Relaxed structures: Ti3Al

In Ti3Al, one Al atom in 8 was replaced by Ga, Cd or Hg. All runs used one cell of 32 atoms, in which the atoms and the lattice relaxed.

Ga substituting for Al in Ti3Al (Pm-3n), 1 in 8, relaxed in r2SCAN (VASP):
{"group": "Im-3", "cell": {"a": 10.207}, "sites": [["Al", "6b", 0, 0, 0.5], ["Al", "8c", 0.25, 0.25, 0.25], ["Ga", "2a", 0, 0, 0], ["Ti", "24g", 0, 0.1244, 0.2491], ["Ti", "24g", 0, 0.3746, 0.2498]]}

Ga substituting for Al in Ti3Al (Pm-3n), 1 in 8, relaxed in PBEsol (VASP):
{"group": "Im-3", "cell": {"a": 10.099}, "sites": [["Al", "6b", 0, 0, 0.5], ["Al", "8c", 0.25, 0.25, 0.25], ["Ga", "2a", 0, 0, 0], ["Ti", "24g", 0, 0.1244, 0.2488], ["Ti", "24g", 0, 0.3747, 0.2498]]}

Cd substituting for Al in Ti3Al (Pm-3n), 1 in 8, relaxed in r2SCAN (VASP):
{"group": "Im-3", "cell": {"a": 10.242}, "sites": [["Al", "6b", 0, 0, 0.5], ["Al", "8c", 0.25, 0.25, 0.25], ["Cd", "2a", 0, 0, 0], ["Ti", "24g", 0, 0.1257, 0.2533], ["Ti", "24g", 0, 0.3752, 0.2493]]}

Cd substituting for Al in Ti3Al (Pm-3n), 1 in 8, relaxed in PBEsol (VASP):
{"group": "Im-3", "cell": {"a": 10.133}, "sites": [["Al", "6b", 0, 0, 0.5], ["Al", "8c", 0.25, 0.25, 0.25], ["Cd", "2a", 0, 0, 0], ["Ti", "24g", 0, 0.1259, 0.253], ["Ti", "24g", 0, 0.3753, 0.2492]]}

Hg substituting for Al in Ti3Al (Pm-3n), 1 in 8, relaxed in r2SCAN (VASP):
{"group": "Im-3", "cell": {"a": 10.236}, "sites": [["Al", "6b", 0, 0, 0.5], ["Al", "8c", 0.25, 0.25, 0.25], ["Hg", "2a", 0, 0, 0], ["Ti", "24g", 0, 0.1257, 0.2521], ["Ti", "24g", 0, 0.3753, 0.2493]]}

Hg substituting for Al in Ti3Al (Pm-3n), 1 in 8, relaxed in PBEsol (VASP):
{"group": "Im-3", "cell": {"a": 10.128}, "sites": [["Al", "6b", 0, 0, 0.5], ["Al", "8c", 0.25, 0.25, 0.25], ["Hg", "2a", 0, 0, 0], ["Ti", "24g", 0, 0.126, 0.2518], ["Ti", "24g", 0, 0.3756, 0.2491]]}
